Orthorhombic HfGeSi2O8 from first principles

HfGeSi2O8 was modelled from SnSiO4 (I-4m2; itself made from SnO2 by substitution) by replacing Sn by Hf, then replacing 50% of the Hf by Ge in an ordered pattern.

Structure relaxed by PBEsol in the program VASP. Also run on that structure: the hybrid HSE06@PBE (GPAW). Relaxed separately: the machine-learned potential SevenNet-l3i5.

Computing times, on virtual CPUs of a shared server
Method | k-points | One run
PBEsol (VASP) | 5×6×6 | not given
r2SCAN (VASP) | 5×6×6 | not given
HSE06@PBE (GPAW) | 3×3×3 | 96 s on 2 CPUs
SevenNet-l3i5 | n/a | under 1 s on 1 CPU
One run is the wall time to compute the 12-atom cell from scratch, at fixed geometry with those k-points, plus any analysis of its bands, orbitals and charges, which differs between methods.

The crystal is orthorhombic (C222). Its primitive cell in extended XYZ format, in Å:
12
Lattice="-3.6642 3.6642 0 -3.6562 -3.6562 0 1.8281 1.8281 4.6599" pbc="T T T"
O -1.91 1.85 2.897
O -5.414 1.819 2.897
O -3.662 1.834 4.357
O -0.002 1.83 4.399
O -3.647 3.586 1.763
O -3.678 0.082 1.763
O -3.662 1.834 0.303
O -3.658 -1.826 0.261
Si -3.631 3.631 0
Si -3.694 0.037 0
Ge -3.662 1.834 2.33
Hf -0.002 1.83 2.33

Property | Method and value
Band gap (eV) | PBEsol gives 3.52, HSE06@PBE gives 5.44
Formation energy (eV/atom) | PBEsol gives −2.598, SevenNet-l3i5 gives −2.420
Volume per atom (Å³) | PBEsol gives 10.40, SevenNet-l3i5 gives 10.64
Mean static permittivity | PBEsol gives 14.3

In PBEsol the gap is direct in this ordered cell; the valence edge is mainly O p; the conduction edge is mainly O s and Ge s.

At 0 K, PBEsol finds no imaginary vibration at the zone centre, though SevenNet-l3i5 finds it unstable, with imaginary vibration at the zone centre (down to 107i cm⁻¹). Its PBEsol energy of mixing from HfSiO4 and GeSiO4 in the I-4m2 structure is +37 meV/atom.